Relaxed structures: GaAlAs2

One point defect at a time was put into GaAlAs2: As vacancy; As-on-Ga antisite. The perfect cell has 64 atoms. Its lattice was held, and the atoms relaxed.

A neutral As vacancy in GaAlAs2 (P-4m2), 64-atom cell, relaxed in LDA:
{"group": "Fmm2", "cell": {"a": 15.907, "b": 15.907, "c": 22.418}, "sites": [["Al", "8d", 0.1093, 0, 0.7586], ["Al", "8d", 0.1246, 0, 0.9986], ["Al", "8d", 0.1246, 0, 0.5002], ["Al", "8d", 0.1282, 0, 0.2503], ["Al", "16e", 0.1242, 0.2477, 0.9992], ["Al", "16e", 0.125, 0.2494, 0.25], ["As", "4a", 0, 0, 0.062], ["As", "4a", 0, 0, 0.3125], ["As", "4a", 0, 0, 0.5631], ["As", "8b", 0.25, 0.25, 0.0632], ["As", "8b", 0.25, 0.25, 0.3128], ["As", "8c", 0, 0.2484, 0.3118], ["As", "8c", 0, 0.2495, 0.0629], ["As", "8d", 0.244, 0, 0.8133], ["As", "8d", 0.25, 0, 0.562], ["As", "16e", 0.1206, 0.1233, 0.9342], ["As", "16e", 0.1221, 0.1221, 0.6906], ["As", "16e", 0.1254, 0.1255, 0.4378], ["As", "16e", 0.126, 0.1246, 0.1874], ["Ga", "8c", 0, 0.1148, 0.8625], ["Ga", "8c", 0, 0.124, 0.1251], ["Ga", "8c", 0, 0.1251, 0.3758], ["Ga", "8c", 0, 0.1253, 0.6257], ["Ga", "16e", 0.2479, 0.1233, 0.6261], ["Ga", "16e", 0.249, 0.1251, 0.8757]]}

A neutral As-on-Ga antisite in GaAlAs2 (P-4m2), 64-atom cell, relaxed in LDA:
{"group": "I-42m", "cell": {"a": 11.248, "c": 22.418}, "sites": [["Al", "16j", 0.0002, 0.2497, 0.625], ["Al", "16j", 0.0006, 0.2519, 0.874], ["As", "2a", 0, 0, 0], ["As", "8i", 0.1241, 0.1241, 0.5625], ["As", "8i", 0.125, 0.125, 0.8124], ["As", "8i", 0.1251, 0.1251, 0.3124], ["As", "8i", 0.1321, 0.1321, 0.066], ["As", "16j", 0.1241, 0.3746, 0.6879], ["As", "16j", 0.1248, 0.3749, 0.4375], ["Ga", "2b", 0, 0, 0.5], ["Ga", "4c", 0, 0.5, 0], ["Ga", "4d", 0, 0.5, 0.25], ["Ga", "4e", 0, 0, 0.2501], ["Ga", "8i", 0.248, 0.248, 0.4997], ["Ga", "8i", 0.2499, 0.2499, 0.2499]]}
